Relaxed structures: Ga3AlO6

Biaxial strain was applied to Ga3AlO6 in the (0001) plane. Positive strain is tensile. The atoms and the rest of the lattice relaxed, so that the only stress is the imposed one.

Ga3AlO6 (R3), -1% biaxial strain in the (0001) plane, relaxed in PBE (Quantum ESPRESSO):
{"group": "R3", "cell": {"a": 4.951, "c": 13.591}, "sites": [["Al", "3a", 0, 0, 0.3499], ["Ga", "3a", 0, 0, 0.1412], ["Ga", "3a", 0, 0, 0.6456], ["Ga", "3a", 0, 0, 0.8551], ["O", "9b", 0.0306, 0.6817, 0.4165], ["O", "9b", 0.0372, 0.3662, 0.9196]]}

Ga3AlO6 (R3), +1% biaxial strain in the (0001) plane, relaxed in PBE (Quantum ESPRESSO):
{"group": "R3", "cell": {"a": 5.051, "c": 13.413}, "sites": [["Al", "3a", 0, 0, 0.3509], ["Ga", "3a", 0, 0, 0.1399], ["Ga", "3a", 0, 0, 0.6443], ["Ga", "3a", 0, 0, 0.8564], ["O", "9b", 0.0308, 0.681, 0.4166], ["O", "9b", 0.0378, 0.367, 0.9196]]}

Ga3AlO6 (R3), +2% biaxial strain in the (0001) plane, relaxed in PBE (Quantum ESPRESSO):
{"group": "R3", "cell": {"a": 5.101, "c": 13.329}, "sites": [["Al", "3a", 0, 0, 0.3513], ["Ga", "3a", 0, 0, 0.1393], ["Ga", "3a", 0, 0, 0.6438], ["Ga", "3a", 0, 0, 0.857], ["O", "9b", 0.0308, 0.6806, 0.4166], ["O", "9b", 0.038, 0.3672, 0.9196]]}

Ga3AlO6 (R3), +2% biaxial strain in the (0001) plane, other dimensions held, relaxed in PBE (Quantum ESPRESSO):
{"group": "R3", "cell": {"a": 5.101, "c": 13.501}, "sites": [["Al", "3a", 0, 0, 0.3509], ["Ga", "3a", 0, 0, 0.1398], ["Ga", "3a", 0, 0, 0.6444], ["Ga", "3a", 0, 0, 0.8567], ["O", "9b", 0.0307, 0.6805, 0.4165], ["O", "9b", 0.0378, 0.3672, 0.9196]]}
